Relaxed structures: CuInI4

Biaxial strain was applied to CuInI4 in the (0001) plane. Positive strain is tensile. Indices refer to the conventional cell of the ordered crystal (R-3m). The atoms and the rest of the lattice relaxed, so that the only stress is the imposed one.

CuInI4 (R-3m), unstable to distortion according to a learned potential, relaxed in PBE+D3(BJ):
{"group": "R-3m", "cell": {"a": 4.086, "c": 78.576}, "sites": [["Cu", "6c", 0, 0, 0.0834], ["I", "6c", 0, 0, 0.1914], ["I", "6c", 0, 0, 0.2692], ["I", "6c", 0, 0, 0.3582], ["I", "6c", 0, 0, 0.4361], ["In", "3a", 0, 0, 0], ["In", "3b", 0, 0, 0.5]]}

CuInI4 (R-3m), -3% biaxial strain in the (0001) plane, relaxed in PBE+D3(BJ):
{"group": "R-3m", "cell": {"a": 3.964, "c": 80.59}, "sites": [["Cu", "6c", 0, 0, 0.0835], ["I", "6c", 0, 0, 0.1914], ["I", "6c", 0, 0, 0.2692], ["I", "6c", 0, 0, 0.3582], ["I", "6c", 0, 0, 0.4363], ["In", "3a", 0, 0, 0], ["In", "3b", 0, 0, 0.5]]}

CuInI4 (R-3m), -1.5% biaxial strain in the (0001) plane, relaxed in PBE+D3(BJ):
{"group": "R-3m", "cell": {"a": 4.025, "c": 79.62}, "sites": [["Cu", "6c", 0, 0, 0.0835], ["I", "6c", 0, 0, 0.1914], ["I", "6c", 0, 0, 0.2692], ["I", "6c", 0, 0, 0.3582], ["I", "6c", 0, 0, 0.4362], ["In", "3a", 0, 0, 0], ["In", "3b", 0, 0, 0.5]]}

CuInI4 (R-3m), +1.5% biaxial strain in the (0001) plane, relaxed in PBE+D3(BJ):
{"group": "R-3m", "cell": {"a": 4.148, "c": 77.464}, "sites": [["Cu", "6c", 0, 0, 0.0833], ["I", "6c", 0, 0, 0.1914], ["I", "6c", 0, 0, 0.2694], ["I", "6c", 0, 0, 0.3581], ["I", "6c", 0, 0, 0.4359], ["In", "3a", 0, 0, 0], ["In", "3b", 0, 0, 0.5]]}

CuInI4 (R-3m), +3% biaxial strain in the (0001) plane, relaxed in PBE+D3(BJ):
{"group": "R-3m", "cell": {"a": 4.209, "c": 76.306}, "sites": [["Cu", "6c", 0, 0, 0.0832], ["I", "6c", 0, 0, 0.1914], ["I", "6c", 0, 0, 0.2696], ["I", "6c", 0, 0, 0.3581], ["I", "6c", 0, 0, 0.4357], ["In", "3a", 0, 0, 0], ["In", "3b", 0, 0, 0.5]]}

CuInI4 (R-3m), +3% biaxial strain in the (0001) plane, other dimensions held, relaxed in PBE+D3(BJ):
{"group": "R-3m", "cell": {"a": 4.209, "c": 78.579}, "sites": [["Cu", "6c", 0, 0, 0.0833], ["I", "6c", 0, 0, 0.1909], ["I", "6c", 0, 0, 0.269], ["I", "6c", 0, 0, 0.3577], ["I", "6c", 0, 0, 0.4356], ["In", "3a", 0, 0, 0], ["In", "3b", 0, 0, 0.5]]}
